Relaxed structures: ZrMn2

Films of ZrMn2 with (10-10) faces were cut to different thicknesses. Each has the bulk's composition, and bare surfaces. The in-plane lattice was held at the bulk's, and all atoms relaxed.

The (10-10) surface of ZrMn2 (P63/mmc), 4.2 Å film, spin-polarized, relaxed in PBEsol:
12
Lattice="4.8588 0 0 0 8.0938 0 0 0 15.8563" pbc="T T F"
Mn 2.429 2.023 6.311
Zr 0 0.367 6.463
Zr 0 3.68 6.463
Mn 1.096 6.07 7.539
Mn 3.763 6.07 7.539
Mn 2.429 0 7.928
Mn 2.429 4.047 7.928
Mn 1.096 2.023 8.317
Mn 3.763 2.023 8.317
Zr 0 4.414 9.394
Zr 0 7.727 9.394
Mn 2.429 6.07 9.545

The (10-10) surface of ZrMn2 (P63/mmc), 8.4 Å film, spin-polarized, relaxed in PBEsol:
24
Lattice="4.8588 0 0 0 8.0938 0 0 0 20.0637" pbc="T T F"
Mn 2.429 2.023 6.404
Zr 0 0.437 6.488
Zr 0 3.61 6.488
Mn 1.219 6.07 7.347
Mn 3.64 6.07 7.347
Mn 2.429 0.037 7.873
Mn 2.429 4.01 7.873
Mn 1.202 2.023 8.566
Mn 3.657 2.023 8.566
Zr 0 4.548 9.337
Zr 0 7.593 9.337
Mn 2.429 6.07 9.443
Mn 0 2.023 10.621
Zr 2.429 0.501 10.727
Zr 2.429 3.546 10.727
Mn 1.227 6.07 11.498
Mn 3.631 6.07 11.498
Mn 0 4.084 12.191
Mn 0 8.057 12.191
Mn 1.211 2.023 12.717
Mn 3.648 2.023 12.717
Zr 2.429 4.484 13.575
Zr 2.429 7.657 13.575
Mn 0 6.07 13.66

The (10-10) surface of ZrMn2 (P63/mmc), 12.6 Å film, spin-polarized, relaxed in PBEsol:
36
Lattice="4.8588 0 0 0 8.0938 0 0 0 24.271" pbc="T T F"
Mn 2.429 2.023 6.428
Zr 0 0.44 6.485
Zr 0 3.607 6.485
Mn 1.212 6.07 7.35
Mn 3.647 6.07 7.35
Mn 2.429 0.032 7.868
Mn 2.429 4.015 7.868
Mn 1.194 2.023 8.57
Mn 3.665 2.023 8.57
Zr 0 4.536 9.326
Zr 0 7.604 9.326
Mn 2.429 6.07 9.44
Mn 0 2.023 10.649
Zr 2.429 0.519 10.724
Zr 2.429 3.527 10.724
Mn 1.21 6.07 11.446
Mn 3.649 6.07 11.446
Mn 0 0 12.136
Mn 0 4.047 12.136
Mn 1.21 2.023 12.825
Mn 3.649 2.023 12.825
Zr 2.429 4.566 13.547
Zr 2.429 7.574 13.547
Mn 0 6.07 13.622
Mn 2.429 2.023 14.831
Zr 0 0.49 14.945
Zr 0 3.557 14.945
Mn 1.194 6.07 15.702
Mn 3.665 6.07 15.702
Mn 2.429 4.079 16.403
Mn 2.429 8.062 16.403
Mn 1.212 2.023 16.921
Mn 3.647 2.023 16.921
Zr 0 4.487 17.786
Mn 2.429 6.07 17.843
Zr 0 7.654 17.786
